Relaxed structures: TaBSe

One point defect at a time was put into TaBSe: Ta vacancy; Ta interstitial. The perfect cell has 24 atoms. Its lattice was held, and the atoms relaxed.

TaBSe (R-3m), relaxed in rVV10:
{"group": "R-3m", "cell": {"a": 3.272, "c": 29.92}, "sites": [["B", "6c", 0, 0, 0.3337], ["Se", "6c", 0, 0, 0.2204], ["Ta", "6c", 0, 0, 0.0521]]}

TaBSe (R-3m), relaxed in r2SCAN+rVV10+SOC:
{"group": "R-3m", "cell": {"a": 3.246, "c": 29.652}, "sites": [["B", "6c", 0, 0, 0.3338], ["Se", "6c", 0, 0, 0.2214], ["Ta", "6c", 0, 0, 0.052]]}

A neutral Ta vacancy in TaBSe (R-3m), 24-atom cell, relaxed in r2SCAN+D3(BJ):
{"group": "R3m", "cell": {"a": 6.482, "c": 29.501}, "sites": [["B", "3a", 0, 0, 0.3354], ["B", "3a", 0, 0, 0.6665], ["B", "9b", 0.0054, 0.5027, 0.6644], ["B", "9b", 0.1683, 0.3366, 0.6668], ["Se", "3a", 0, 0, 0.222], ["Se", "3a", 0, 0, 0.7794], ["Se", "9b", 0.0003, 0.5001, 0.2205], ["Se", "9b", 0.0014, 0.5007, 0.7794], ["Ta", "3a", 0, 0, 0.0524], ["Ta", "9b", 0.0008, 0.5004, 0.053], ["Ta", "9b", 0.1673, 0.3345, 0.2814]]}

A neutral Ta vacancy in TaBSe (R-3m), 24-atom cell, relaxed in rVV10:
{"group": "R3m", "cell": {"a": 6.543, "c": 29.92}, "sites": [["B", "3a", 0, 0, 0.3331], ["B", "3a", 0, 0, 0.6646], ["B", "9b", 0.0044, 0.5022, 0.6668], ["B", "9b", 0.1699, 0.3398, 0.6689], ["Se", "3a", 0, 0, 0.2201], ["Se", "3a", 0, 0, 0.7781], ["Se", "9b", 0.1675, 0.335, 0.5535], ["Se", "9b", 0.1686, 0.3372, 0.114], ["Ta", "3a", 0, 0, 0.9478], ["Ta", "9b", 0.001, 0.5005, 0.0513], ["Ta", "9b", 0.1672, 0.3344, 0.2804]]}

A neutral Ta vacancy in TaBSe (R-3m), 24-atom cell, relaxed in r2SCAN+rVV10+SOC:
{"group": "R3m", "cell": {"a": 6.492, "c": 29.652}, "sites": [["B", "3a", 0, 0, 0.3354], ["B", "3a", 0, 0, 0.6666], ["B", "9b", 0.0058, 0.5029, 0.6644], ["B", "9b", 0.1684, 0.3369, 0.6668], ["Se", "3a", 0, 0, 0.2226], ["Se", "3a", 0, 0, 0.7789], ["Se", "9b", 0.0014, 0.5007, 0.7789], ["Se", "9b", 0.0026, 0.5013, 0.2207], ["Ta", "3a", 0, 0, 0.0523], ["Ta", "9b", 0.0009, 0.5004, 0.0528], ["Ta", "9b", 0.1672, 0.3345, 0.2818]]}

A neutral Ta interstitial in TaBSe (R-3m), 24-atom cell, relaxed in r2SCAN+D3(BJ):
{"group": "R-3m", "cell": {"a": 6.482, "c": 29.501}, "sites": [["B", "6c", 0, 0, 0.3325], ["B", "18h", 0.0013, 0.5006, 0.3324], ["Se", "6c", 0, 0, 0.2213], ["Se", "18h", 0.011, 0.5055, 0.7794], ["Ta", "3b", 0, 0, 0.5], ["Ta", "6c", 0, 0, 0.0495], ["Ta", "18h", 0.0028, 0.5014, 0.9489]]}

A neutral Ta interstitial in TaBSe (R-3m), 24-atom cell, relaxed in rVV10:
{"group": "R-3m", "cell": {"a": 6.543, "c": 29.92}, "sites": [["B", "6c", 0, 0, 0.1674], ["B", "18h", 0.002, 0.501, 0.8326], ["Se", "6c", 0, 0, 0.279], ["Se", "18h", 0.0134, 0.5067, 0.2798], ["Ta", "3a", 0, 0, 0], ["Ta", "6c", 0, 0, 0.4512], ["Ta", "18h", 0.0023, 0.5012, 0.4491]]}

A neutral Ta interstitial in TaBSe (R-3m), 24-atom cell, relaxed in r2SCAN+rVV10+SOC:
{"group": "R-3m", "cell": {"a": 6.492, "c": 29.652}, "sites": [["B", "6c", 0, 0, 0.1674], ["B", "18h", 0.0011, 0.5005, 0.8324], ["Se", "6c", 0, 0, 0.2781], ["Se", "18h", 0.0098, 0.5049, 0.279], ["Ta", "3a", 0, 0, 0], ["Ta", "6c", 0, 0, 0.4506], ["Ta", "18h", 0.0028, 0.5014, 0.4491]]}
